Mg2Cd2SSe2Te (Amm2)

Mg2Cd2SSe2Te was derived from Cd4SSe2Te (Amm2; itself made from CdSe by substitution) by replacing 50% of the Cd by Zn in an ordered pattern, then replacing Zn by Mg.

PBEsol: plane-wave DFT (our DFT code), gave the structure
HSE06: hybrid DFT (VASP), relaxed for itself
PET-OMat-S: machine-learned potential, relaxed for itself
r2SCAN: meta-GGA DFT (our DFT code), relaxed for itself

Computing times, on virtual CPUs of a shared Intel Xeon server
Method | k-points | One run
PBEsol (our DFT code) | 6×4×4 | 93 s on 1 CPU
r2SCAN (our DFT code) | 6×4×4 | 78 s on 1 CPU
TM (VASP) | 6×4×4 | not given
HSE12s (VASP) | 3×2×2 | not given
HSE06 (VASP) | 4×2×2 | not given
PET-OMat-S | n/a | under 1 s on 1 CPU
One run is the wall time to compute the 8-atom cell from scratch, at fixed geometry with those k-points, plus any analysis of its bands, orbitals and charges, which differs between methods. Semilocal runs correct the energies, forces and stresses of HSE06 (VASP) for a coarse k-mesh, and a single run's time leaves them out.

Spin-orbit coupling is left out of the properties listed below, though the crystal holds Te. The formation energy's elemental references include the S8 molecule. The HSE06 k-mesh is coarse, which can put its gap about 0.1 eV off.

The crystal is orthorhombic (Amm2). Its primitive cell in extended XYZ format, in Å:
8
Lattice="4.2799 0 0 0 4.2954 6.0319 0 -4.2954 6.0319" pbc="T T T"
S 2.14 0 10.592
Se 0 -2.201 7.489
Se 0 2.201 7.489
Mg 0 0 11.929
Mg 0 0 6.228
Cd 2.14 -2.024 9.03
Cd 2.14 2.024 9.03
Te 2.14 0 4.564

Cd has 1 S at 2.56, 2 Se at 2.64 and 1 Te at 2.76 Å.

At 0 K, PBEsol finds no imaginary vibration at the zone centre.

Property | PBEsol | HSE06 | PET-OMat-S | r2SCAN
Band gap (eV) | 0.99 | 1.96 | n/a | 1.58
Formation energy (eV/atom) | −0.824 | −1.000 | −0.864 | −1.038
Volume per atom (Å³) | 27.72 | 28.27 | 29.03 | 28.23
Mean static permittivity | n/a | n/a | n/a | 8.4
Bulk modulus (GPa) | 47 | n/a | 43 | 48
Harmonic-mean electron mass (m_e) | 0.140 | n/a | n/a | 0.180

In PBEsol the gap is direct; the valence edge is mainly Te p and Se p.